Relaxed structures: In2GaN3

In In2GaN3, a fraction x of the Ga atoms was replaced by Al. Every composition used one cell of 12 atoms with 2 of these sites, and the atoms and the lattice relaxed.

In2GaN3 (Cmc21), relaxed in PBE:
{"group": "Cmc2_1", "cell": {"a": 3.446, "b": 18.084, "c": 5.589}, "sites": [["Ga", "4a", 0, 0.0524, 0.5004], ["In", "4a", 0, 0.2818, 0.9979], ["In", "4a", 0, 0.3954, 0.5005], ["N", "4a", 0, 0.0469, 0.1452], ["N", "4a", 0, 0.2805, 0.6103], ["N", "4a", 0, 0.3982, 0.1057]]}

In4AlGaN6 (Cm), relaxed in PBE:
{"group": "Cm", "cell": {"a": 18.007, "b": 3.424, "c": 5.553, "beta": 90.05}, "sites": [["Al", "2a", 0.0526, 0, 0.5015], ["Ga", "2a", 0.4484, 0.5, 0.0005], ["In", "2a", 0.1035, 0.5, 0.0001], ["In", "2a", 0.217, 0.5, 0.498], ["In", "2a", 0.2818, 0, 0.9978], ["In", "2a", 0.3966, 0, 0.5013], ["N", "2a", 0.0469, 0, 0.1557], ["N", "2a", 0.0988, 0.5, 0.6003], ["N", "2a", 0.2187, 0.5, 0.1084], ["N", "2a", 0.2809, 0, 0.6082], ["N", "2a", 0.3984, 0, 0.1044], ["N", "2a", 0.4564, 0.5, 0.6437]]}

In2AlN3 (Cmc21), relaxed in PBE:
{"group": "Cmc2_1", "cell": {"a": 3.405, "b": 17.924, "c": 5.516}, "sites": [["Al", "4a", 0, 0.0519, 0.9983], ["In", "4a", 0, 0.283, 0.502], ["In", "4a", 0, 0.3978, 0.999], ["N", "4a", 0, 0.0435, 0.3457], ["N", "4a", 0, 0.2817, 0.8939], ["N", "4a", 0, 0.4014, 0.4012]]}
